Relaxed structures: CuI

Films of CuI with (110) faces were cut to different thicknesses. Each has the bulk's composition, and bare surfaces. The in-plane lattice was held at the bulk's, and all atoms relaxed.

The (110) surface of CuI (F-43m), 6.3 Å film, relaxed in r2SCAN:
6
Lattice="6.0231 0 0 0 4.259 0 0 0 17.2246" pbc="T T F"
I 3.099 2.13 6.277
Cu 4.033 0 7.341
I 0.241 0 8.612
Cu 2.059 2.13 8.612
Cu 4.033 0 9.884
I 3.099 2.13 10.947

The (110) surface of CuI (F-43m), 6.3 Å film, relaxed in PBEsol:
6
Lattice="5.9394 0 0 0 4.1998 0 0 0 17.2246" pbc="T T F"
I 3.053 2.1 6.293
Cu 3.971 0 7.355
I 0.254 0 8.612
Cu 2.031 2.1 8.612
Cu 3.971 0 9.869
I 3.053 2.1 10.932

The (110) surface of CuI (F-43m), 10.6 Å film, relaxed in r2SCAN:
10
Lattice="6.0231 0 0 0 4.259 0 0 0 21.4492" pbc="T T F"
I 3.038 2.13 6.316
Cu 4.059 0 7.207
Cu 1.699 2.13 8.52
I 0.136 0 8.614
Cu 4.624 0 10.725
I 3.111 2.13 10.725
I 0.136 0 12.835
Cu 1.699 2.13 12.93
Cu 4.059 0 14.242
I 3.038 2.13 15.133

The (110) surface of CuI (F-43m), 10.6 Å film, relaxed in PBEsol:
10
Lattice="5.9394 0 0 0 4.1998 0 0 0 21.4492" pbc="T T F"
I 2.996 2.1 6.368
Cu 3.975 0 7.303
I 0.146 0 8.647
Cu 1.686 2.1 8.551
Cu 4.564 0 10.725
I 3.075 2.1 10.725
I 0.146 0 12.802
Cu 1.686 2.1 12.898
Cu 3.975 0 14.146
I 2.996 2.1 15.082

The (110) surface of CuI (F-43m), 14.8 Å film, relaxed in r2SCAN:
14
Lattice="6.0231 0 0 0 4.259 0 0 0 25.6738" pbc="T T F"
I 3.018 2.13 6.298
Cu 4.031 0 7.202
Cu 1.678 2.13 8.497
I 0.114 0 8.602
Cu 4.586 0 10.689
I 3.078 2.13 10.707
I 0.059 0 12.837
Cu 1.563 2.13 12.837
Cu 4.586 0 14.985
I 3.078 2.13 14.967
I 0.114 0 17.072
Cu 1.678 2.13 17.177
Cu 4.031 0 18.472
I 3.018 2.13 19.376

The (110) surface of CuI (F-43m), 14.8 Å film, relaxed in PBEsol:
14
Lattice="5.9394 0 0 0 4.1998 0 0 0 25.6738" pbc="T T F"
I 2.984 2.1 6.382
Cu 3.936 0 7.352
Cu 1.673 2.1 8.559
I 0.13 0 8.665
Cu 4.523 0 10.705
I 3.037 2.1 10.743
I 0.051 0 12.837
Cu 1.535 2.1 12.837
I 3.037 2.1 14.931
Cu 4.523 0 14.968
I 0.13 0 17.009
Cu 1.673 2.1 17.115
Cu 3.936 0 18.322
I 2.984 2.1 19.292

The (110) surface of CuI (F-43m), 19.0 Å film, relaxed in r2SCAN:
18
Lattice="6.0231 0 0 0 4.259 0 0 0 29.8984" pbc="T T F"
I 3.005 2.13 6.279
Cu 4.02 0 7.183
Cu 1.664 2.13 8.478
I 0.1 0 8.586
Cu 4.573 0 10.674
I 3.065 2.13 10.687
I 0.046 0 12.823
Cu 1.552 2.13 12.815
Cu 4.562 0 14.949
I 3.056 2.13 14.949
I 0.046 0 17.075
Cu 1.552 2.13 17.083
Cu 4.573 0 19.224
I 3.065 2.13 19.211
I 0.1 0 21.312
Cu 1.664 2.13 21.42
Cu 4.02 0 22.716
I 3.005 2.13 23.619

The (110) surface of CuI (F-43m), 19.0 Å film, relaxed in PBEsol:
18
Lattice="5.9394 0 0 0 4.1998 0 0 0 29.8984" pbc="T T F"
I 2.972 2.1 6.393
Cu 3.926 0 7.361
Cu 1.661 2.1 8.57
I 0.117 0 8.678
Cu 4.51 0 10.719
I 3.026 2.1 10.753
Cu 1.525 2.1 12.846
I 0.04 0 12.85
Cu 4.496 0 14.949
I 3.01 2.1 14.949
I 0.04 0 17.048
Cu 1.525 2.1 17.052
I 3.026 2.1 19.145
Cu 4.51 0 19.18
I 0.117 0 21.221
Cu 1.661 2.1 21.328
Cu 3.926 0 22.537
I 2.972 2.1 23.506
